Relaxed structures: CaPtO3

In CaPtO3, a fraction x of the Pt atoms was replaced by Sn. Every composition used one cell of 10 atoms with 2 of these sites, and the atoms and the lattice relaxed.

CaPtO3 (Cmcm), relaxed in LDA (ABINIT):
{"group": "Cmcm", "cell": {"a": 3.107, "b": 9.691, "c": 7.233}, "sites": [["Ca", "4c", 0, 0.2481, 0.75], ["O", "4c", 0, 0.0846, 0.25], ["O", "8f", 0, 0.3713, 0.0467], ["Pt", "4a", 0, 0, 0]]}

Ca2SnPtO6 (C2/m), relaxed in PBEsol (VASP):
{"group": "C2/m", "cell": {"a": 10.111, "b": 3.133, "c": 7.433, "beta": 90.31}, "sites": [["Ca", "4i", 0.2465, 0.5, 0.2553], ["O", "4i", 0.082, 0, 0.2539], ["O", "4i", 0.126, 0.5, 0.5464], ["O", "4i", 0.1331, 0.5, 0.943], ["Pt", "2c", 0, 0, 0.5], ["Sn", "2a", 0, 0, 0]]}

Ca2SnPtO6 (C2/m), relaxed in LDA (ABINIT):
{"group": "C2/m", "cell": {"a": 9.964, "b": 3.098, "c": 7.339, "beta": 90.46}, "sites": [["Ca", "4i", 0.2476, 0.5, 0.2555], ["O", "4i", 0.0829, 0, 0.2545], ["O", "4i", 0.1264, 0.5, 0.5469], ["O", "4i", 0.134, 0.5, 0.9426], ["Pt", "2c", 0, 0, 0.5], ["Sn", "2a", 0, 0, 0]]}

CaSnO3 (Cmcm), relaxed in LDA (ABINIT):
{"group": "Cmcm", "cell": {"a": 3.095, "b": 10.192, "c": 7.447}, "sites": [["Ca", "4c", 0, 0.2559, 0.75], ["O", "4c", 0, 0.0809, 0.25], ["O", "8f", 0, 0.3678, 0.0566], ["Sn", "4a", 0, 0, 0]]}
